Relaxed structures: Ag2F

Films of Ag2F with (10-10) faces were cut to different thicknesses. Each has the bulk's composition, and bare surfaces. The in-plane lattice was held at the bulk's, and all atoms relaxed.

Ag2F (P-3m1), relaxed in PBEsol (GPAW):
{"group": "P-3m1", "cell": {"a": 2.945, "c": 5.743}, "sites": [["Ag", "2d", "1/3", "2/3", 0.6916], ["F", "1a", 0, 0, 0]]}

Ag2F (P-3m1), relaxed in PBE (SIESTA):
{"group": "P-3m1", "cell": {"a": 3.088, "c": 5.753}, "sites": [["Ag", "2d", "1/3", "2/3", 0.6949], ["F", "1a", 0, 0, 0]]}

The (10-10) surface of Ag2F (P-3m1), 5.1 Å film, relaxed in PBEsol (GPAW):
6
Lattice="2.9451 0 0 0 5.743 0 0 0 17.249" pbc="T T F"
F 1.473 0.738 6.507
Ag 0 4.964 7.547
Ag 0 2.153 7.72
Ag 1.473 3.59 9.529
Ag 1.473 0.779 9.702
F 0 5.005 10.742

The (10-10) surface of Ag2F (P-3m1), 5.1 Å film, relaxed in PBE (SIESTA):
6
Lattice="3.0887 0 0 0 5.7516 0 0 0 17.249" pbc="T T F"
F 1.544 0.738 6.466
Ag 0 4.966 7.482
Ag 0 2.141 7.694
Ag 1.544 3.611 9.555
Ag 1.544 0.786 9.767
F 0 5.014 10.783

The (10-10) surface of Ag2F (P-3m1), 7.6 Å film, relaxed in PBEsol (GPAW):
9
Lattice="2.9451 0 0 0 5.743 0 0 0 19.7984" pbc="T T F"
F 1.473 0.652 6.743
Ag 0 4.6 6.972
Ag 0 2.056 7.948
Ag 1.473 4.022 9.231
F 0 0 9.899
Ag 1.473 1.721 10.567
Ag 0 3.687 11.85
Ag 0 1.143 12.827
F 1.473 5.091 13.055

The (10-10) surface of Ag2F (P-3m1), 7.6 Å film, relaxed in PBE (SIESTA):
9
Lattice="3.0887 0 0 0 5.7516 0 0 0 19.7984" pbc="T T F"
F 1.544 0.565 6.656
Ag 0 4.517 6.811
Ag 0 1.948 7.916
Ag 1.544 4.028 9.145
F 0 0 9.899
Ag 1.544 1.724 10.653
Ag 0 3.804 11.882
Ag 0 1.235 12.988
F 1.544 5.187 13.143

The (10-10) surface of Ag2F (P-3m1), 10.2 Å film, relaxed in PBEsol (GPAW):
12
Lattice="2.9451 0 0 0 5.743 0 0 0 22.3478" pbc="T T F"
F 1.473 0.724 6.683
Ag 0 4.692 6.967
Ag 0 2.133 7.891
Ag 1.473 4.075 9.214
F 0 0.235 9.701
Ag 1.473 1.792 10.687
Ag 0 3.951 11.661
F 1.473 5.508 12.647
Ag 0 1.668 13.133
Ag 1.473 3.61 14.456
Ag 1.473 1.051 15.381
F 0 5.019 15.664

The (10-10) surface of Ag2F (P-3m1), 10.2 Å film, relaxed in PBE (SIESTA):
12
Lattice="3.0887 0 0 0 5.7516 0 0 0 22.3478" pbc="T T F"
F 1.544 0.641 6.54
Ag 0 4.611 6.758
Ag 0 2.023 7.8
Ag 1.544 4.056 9.091
F 0 0.189 9.668
Ag 1.544 1.755 10.706
Ag 0 3.997 11.642
F 1.544 5.563 12.679
Ag 0 1.696 13.256
Ag 1.544 3.729 14.548
Ag 1.544 1.14 15.589
F 0 5.111 15.808

The (10-10) surface of Ag2F (P-3m1), 12.7 Å film, relaxed in PBEsol (GPAW):
15
Lattice="2.9451 0 0 0 5.743 0 0 0 24.8971" pbc="T T F"
F 1.473 0.82 6.699
Ag 0 4.784 6.957
Ag 0 2.23 7.899
Ag 1.473 4.172 9.218
F 0 0.332 9.652
Ag 1.473 1.869 10.686
Ag 0 4.005 11.661
F 1.473 0 12.449
Ag 0 1.738 13.236
Ag 1.473 3.874 14.212
F 0 5.411 15.245
Ag 1.473 1.571 15.679
Ag 0 3.513 16.998
Ag 0 0.959 17.94
F 1.473 4.923 18.198

The (10-10) surface of Ag2F (P-3m1), 12.7 Å film, relaxed in PBE (SIESTA):
15
Lattice="3.0887 0 0 0 5.7516 0 0 0 24.8971" pbc="T T F"
F 1.544 0.712 6.478
Ag 0 4.68 6.685
Ag 0 2.09 7.743
Ag 1.544 4.126 9.031
F 0 0.249 9.568
Ag 1.544 1.811 10.632
Ag 0 4.02 11.588
F 1.544 0 12.449
Ag 0 1.732 13.309
Ag 1.544 3.941 14.265
F 0 5.502 15.329
Ag 1.544 1.625 15.866
Ag 0 3.662 17.154
Ag 0 1.072 18.213
F 1.544 5.04 18.419
